Crystal record: Y2ScC (C2/c)

This crystal was built from Y3C (Immm) by replacing 33.3% of the Y by Sc in an ordered pattern.

How was it computed?
Our DFT code relaxed the cell in r2SCAN, with our DFT code's soft PAW datasets, plane waves to 500 eV, Gaussian smearing of 0.1 eV. A copy was also relaxed with the hybrid HSEsol (our DFT code), PBEsol (our DFT code) and the machine-learned potential PET-OMAD-S.

Computing times, on virtual CPUs of a shared AMD EPYC server
Method | k-points | One run
r2SCAN (our DFT code) | 7×6×7 | 76 s on 1 CPU
PBEsol (our DFT code) | 7×6×7 | 48 s on 1 CPU
r2SCAN-L (VASP) | 7×6×7 | not given
r2SCAN+SOC (our DFT code) | 7×6×7 | 3.9 min on 2 CPUs
HSEsol (our DFT code) | 6×5×6 | 1.8 min on 4 CPUs
PET-OMAD-S | n/a | under 1 s on 1 CPU
One run is the wall time to compute the 8-atom cell from scratch, at fixed geometry with those k-points, plus any analysis of its bands, orbitals and charges, which differs between methods.

The formation energy's elemental references include diamond-cubic C. HSEsol tends to make a metal's bands too wide and its moments too large, so a GGA is often nearer to measurement. HSEsol is HSE06's screened hybrid on PBEsol in place of PBE. The density of states is a broadened average over interpolated bands, and can be 20% or more from the value at the Fermi level itself.

What does the calculation predict?
Property | r2SCAN | HSEsol | PBEsol | PET-OMAD-S
Formation energy (eV/atom) | −0.305 | n/a | −0.214 | −0.230
Volume per atom (Å³) | 23.66 | 23.01 | 22.60 | 22.55
Bulk modulus (GPa) | 59 | n/a | 61 | 57
Density of states within 0.4 eV of E_F (states/eV per atom) | 1.00 | 0.78 | 1.11 | n/a
Shear modulus (GPa) | 34 | n/a | 36 | 33
Debye temperature from elasticity (K) | 329 | n/a | 340 | 326

It has no band gap in r2SCAN, and the states at the Fermi level are mainly Y d and Sc d. It has none in HSEsol either.

What is known of its stability?
At 0 K, PBEsol finds no imaginary vibration at the zone centre. Its r2SCAN energy of mixing from Y3C and Sc3C in the Immm structure is +34 meV/atom.

Where are the atoms?
The crystal is monoclinic, C2/c (No. 15), with a = 6.098 Å, b = 10.851 Å, c = 6.111 Å, β = 110.6°. Its sites are C 4d (1/4, 3/4, 0); Y 4e (0, 0.2404, 3/4), 4e (0, 0.4085, 1/4); Sc 4e (0, 0.1111, 1/4).